Relaxed structures: Pb2SeTe

In Pb2SeTe, every Pb atom was replaced by Cd, Sn or Hg. Each began in the structure of Pb2SeTe, and the atoms and the lattice relaxed within its symmetry.

Cd2SeTe (C2/m), unstable to distortion according to a learned potential, relaxed in PBEsol (VASP):
{"group": "C2/m", "cell": {"a": 13.696, "b": 4.085, "c": 7.206, "beta": 100.49}, "sites": [["Cd", "2b", 0, 0.5, 0], ["Cd", "2c", 0, 0, 0.5], ["Cd", "4i", 0.2434, 0.5, 0.7786], ["Se", "4i", 0.1247, 0, 0.8706], ["Te", "4i", 0.1265, 0.5, 0.3637]]}

Sn2SeTe (C2/m), relaxed in PBEsol (VASP):
{"group": "C2/m", "cell": {"a": 14.416, "b": 4.329, "c": 7.436, "beta": 99.53}, "sites": [["Se", "4i", 0.1168, 0, 0.8716], ["Sn", "2b", 0, 0.5, 0], ["Sn", "2c", 0, 0, 0.5], ["Sn", "4i", 0.2432, 0.5, 0.7711], ["Te", "4i", 0.1328, 0.5, 0.3769]]}

Hg2SeTe (C2/m), unstable to distortion according to a learned potential, relaxed in PBEsol (VASP):
{"group": "C2/m", "cell": {"a": 13.779, "b": 4.116, "c": 7.264, "beta": 100.32}, "sites": [["Hg", "2b", 0, 0.5, 0], ["Hg", "2c", 0, 0, 0.5], ["Hg", "4i", 0.2461, 0.5, 0.7751], ["Se", "4i", 0.1278, 0, 0.8602], ["Te", "4i", 0.1236, 0.5, 0.3538]]}

Hg2SeTe (C2/m), held on the lattice of Pb2SeTe, relaxed in PBEsol (VASP):
{"group": "C2/m", "cell": {"a": 14.729, "b": 4.435, "c": 7.659, "beta": 99.88}, "sites": [["Hg", "2b", 0, 0.5, 0], ["Hg", "2c", 0, 0, 0.5], ["Hg", "4i", 0.2378, 0, 0.1926], ["Se", "4i", 0.1521, 0, 0.8181], ["Te", "4i", 0.1037, 0.5, 0.3246]]}
